Relaxed structures: GeSiO4

In GeSiO4, every Ge atom was replaced by Ti or Sn. Each began in the structure of GeSiO4, and the atoms and the lattice relaxed within its symmetry.

GeSiO4 (I-4), relaxed in revPBE (Quantum ESPRESSO):
{"group": "I-4", "cell": {"a": 5.096, "c": 7.545}, "sites": [["Ge", "2c", 0, 0.5, 0.25], ["O", "8g", 0.1208, 0.2391, 0.1202], ["Si", "2a", 0, 0, 0]]}

TiSiO4 (I-4), relaxed in revPBE (Quantum ESPRESSO):
{"group": "I-4", "cell": {"a": 5.636, "c": 7.971}, "sites": [["O", "8g", 0.0025, 0.7631, 0.1185], ["Si", "2a", 0, 0, 0], ["Ti", "2c", 0, 0.5, 0.25]]}

TiSiO4 (I-4), relaxed in r2SCAN (GPAW):
{"group": "I-4", "cell": {"a": 5.596, "c": 7.915}, "sites": [["O", "8g", 0.0048, 0.7627, 0.1186], ["Si", "2a", 0, 0, 0], ["Ti", "2c", 0, 0.5, 0.25]]}
